Relaxed structures: SnSi2O6

In SnSi2O6, a fraction x of the O atoms was replaced by S. Every composition used one cell of 9 atoms with 6 of these sites, and the atoms and the lattice relaxed.

SnSi2S6 (C2), relaxed in PBEsol (VASP):
{"group": "C2", "cell": {"a": 10.798, "b": 5.567, "c": 6.865, "beta": 92.33}, "sites": [["S", "4c", 0.0392, 0.3028, 0.221], ["S", "4c", 0.1561, 0.8486, 0.5988], ["S", "4c", 0.2229, 0.8439, 0.1236], ["Si", "4c", 0.2281, 0.2285, 0.1628], ["Sn", "2b", 0, 0.5523, 0.5]]}
